Cs2PdAuF6 (Fm-3m)

Cs2PdAuF6 was built from Cs2PdAgF6 (Fm-3m; itself made from Rb2PdAgF6 by substitution) by replacing Ag by Au.

PBE: plane-wave DFT (Quantum ESPRESSO), gave the structure
PET-MAD-S 1.6: machine-learned potential, relaxed for itself

Computing times, on virtual CPUs of a shared server
Method | k-points | One run
PBE (Quantum ESPRESSO) | 6×6×6 | 2.6 min on 2 CPUs
TPSS (VASP) | 6×6×6 | not given
PET-MAD-S 1.6 | n/a | 1 s on 1 CPU
One run is the wall time to compute the 10-atom cell from scratch, at fixed geometry with those k-points, plus any analysis of its bands, orbitals and charges, which differs between methods.

A machine-learned potential finds that this structure, once disturbed, distorts and gains at least 27 meV per atom. The density of states is a broadened average over interpolated bands, and can be 20% or more from the value at the Fermi level itself.

Property | Method and value
Formation energy (eV/atom) | PBE gives −1.759, PET-MAD-S 1.6 gives −2.010
Volume per atom (Å³) | PBE gives 18.26, PET-MAD-S 1.6 gives 17.65
Density of states at E_F (states/eV per atom) | PBE gives 0.31

It has no band gap in PBE, and the states at the Fermi level are mainly Pd d and F p. Local-orbital LDA in the program SIESTA disagrees on the volume per atom, giving 16.16 Å³.

At 0 K, PET-MAD-S 1.6 finds it unstable against strain.

The crystal is cubic (Fm-3m). Its primitive cell in fractional coordinates:
a, b, c = 6.368, 6.368, 6.368 Å; α, β, γ = 60°, 60°, 60°
F 0.2359 0.2359 0.7641
F 0.2359 0.7641 0.7641
F 0.7641 0.7641 0.2359
F 0.2359 0.7641 0.2359
F 0.7641 0.2359 0.7641
F 0.7641 0.2359 0.2359
Pd 0 0 0
Au 0.5 0.5 0.5
Cs 0.25 0.25 0.25
Cs 0.75 0.75 0.75